Relaxed structures: LuYO3

Films of LuYO3 with (11-20) faces were cut to different thicknesses. Each has the bulk's composition, and bare surfaces. The in-plane lattice was held at the bulk's, and all atoms relaxed.

The (11-20) surface of LuYO3 (P3m1), 3.6 Å film, relaxed in PBE (VASP):
10
Lattice="5.8336 0 0 0 6.2659 0 0 0 14.8088" pbc="T T F"
O 2.129 5.222 6.276
O 3.65 1.097 6.474
Y 4.312 5.227 6.623
Lu 1.488 1.107 6.844
O 0.088 3.012 6.907
O 0.088 6.145 7.902
Lu 1.488 4.24 7.965
Y 4.312 2.094 8.186
O 3.65 4.229 8.335
O 2.129 2.089 8.533

The (11-20) surface of LuYO3 (P3m1), 5.4 Å film, relaxed in PBE (VASP):
15
Lattice="5.8336 0 0 0 6.2659 0 0 0 16.6176" pbc="T T F"
O 3.881 1.051 6.219
Lu 1.851 1.15 6.402
O 1.988 5.398 6.476
Y 4.299 5.111 6.63
O 5.788 3.286 6.835
O 2.096 1.804 8.309
Y 4.569 2.029 8.309
O 3.48 4.04 8.309
Lu 1.301 4.249 8.309
O 5.443 6.015 8.309
O 5.788 3.286 9.783
Y 4.299 5.111 9.987
O 1.988 5.398 10.142
Lu 1.851 1.15 10.216
O 3.881 1.051 10.399

The (11-20) surface of LuYO3 (P3m1), 7.2 Å film, relaxed in PBE (VASP):
20
Lattice="5.8336 0 0 0 6.2659 0 0 0 18.4264" pbc="T T F"
O 2.075 5.259 6.334
O 3.624 1.111 6.416
Y 4.256 5.297 6.506
Lu 1.476 1.112 6.768
O 0.171 2.935 6.823
O 5.792 6.253 8.012
Lu 1.511 4.184 8.065
Y 4.408 2.054 8.214
O 3.783 4.184 8.22
O 2.073 2.074 8.498
O 2.073 5.207 9.929
O 3.783 1.051 10.207
Y 4.408 5.187 10.213
Lu 1.511 1.051 10.361
O 5.792 3.12 10.414
O 0.171 6.068 11.604
Lu 1.476 4.245 11.658
Y 4.256 2.164 11.921
O 3.624 4.244 12.011
O 2.075 2.126 12.092
